CaCoCu4O6 (Pmm2)

CaCoCu4O6 was built from SrCu2O3 (Pmmn) by replacing 50% of the Sr by Ca in an ordered pattern, then replacing Sr by Pb, then replacing Pb by Co.

Method
We optimised the atoms and lattice with plane-wave PBEsol in VASP, keeping the symmetry. We then ran MVS (VASP) on the result. For comparison we relaxed it with the machine-learned potential PET-OMat-S.

Computing times, on virtual CPUs of a shared Intel Xeon server
Method | k-points | One run
PBEsol (VASP) | 8×3×8 | 2.9 min on 8 CPUs
MVS (VASP) | 8×3×8 | 7.9 min on 16 CPUs
r2SCAN (VASP) | 8×3×8 | 26 min on 16 CPUs
HSE06 (VASP) | 4×2×5 | 55 min on 16 CPUs
PET-OMat-S | n/a | under 1 s on 1 CPU
One run is the wall time to compute the 12-atom cell from scratch, at fixed geometry with those k-points, plus any analysis of its bands, orbitals and charges, which differs between methods.

PBEsol often misses the gap of magnetic compounds like this one. MVS is the meta-GGA “made very simple”, a forerunner of SCAN. The spins were started parallel, and another order may lie lower.

Structure
data_CaCoCu4O6
_symmetry_space_group_name_H-M 'Pmm2'
_symmetry_Int_Tables_number 25
_cell_length_a 3.896
_cell_length_b 10.277
_cell_length_c 3.22
_cell_angle_alpha 90
_cell_angle_beta 90
_cell_angle_gamma 90
loop_
_atom_site_label
_atom_site_fract_x
_atom_site_fract_y
_atom_site_fract_z
O1 0 0.5 0.0319
O2 0.5 0 0.7527
O3 0 0.1831 0.6308
O4 0.5 0.3644 0.4508
Cu1 0 0.3469 0.3569
Cu2 0.5 0.1822 0.6471
Ca1 0 0 0.1665
Co1 0.5 0.5 0.8777

Properties
Formation energy (eV/atom): PBEsol gives −1.015
Spin moment per atom (μB): PBEsol gives 0.21, MVS gives 0.23
Volume per atom (Å³): PBEsol gives 10.74, PET-OMat-S gives 11.48
Bulk modulus (GPa): PET-OMat-S gives 84

It has no band gap in PBEsol, and the states at the Fermi level are mainly Co d, Cu d and O p. PBEsol+DMFT in the program w2dynamics has no result, as it moved more charge than its fixed density allows.

Stability
At 0 K, PET-OMat-S finds no imaginary vibration in a supercell of 48 atoms.